Relaxed structures: Ag

In pure Ag, every Ag atom was replaced by Pd, In or Au. Each began in the structure of Ag, and the atoms and the lattice relaxed within its symmetry.

Pd (R-3m), relaxed in PBEsol (VASP):
{"group": "R-3m", "cell": {"a": 2.728, "c": 20.343}, "sites": [["Pd", "3a", 0, 0, 0], ["Pd", "6c", 0, 0, 0.2225]]}

In (R-3m), relaxed in PBEsol (VASP):
{"group": "R-3m", "cell": {"a": 3.312, "c": 24.278}, "sites": [["In", "3a", 0, 0, 0], ["In", "6c", 0, 0, 0.222]]}

Au (R-3m), relaxed in PBEsol (VASP):
{"group": "R-3m", "cell": {"a": 2.865, "c": 21.537}, "sites": [["Au", "3a", 0, 0, 0], ["Au", "6c", 0, 0, 0.2224]]}
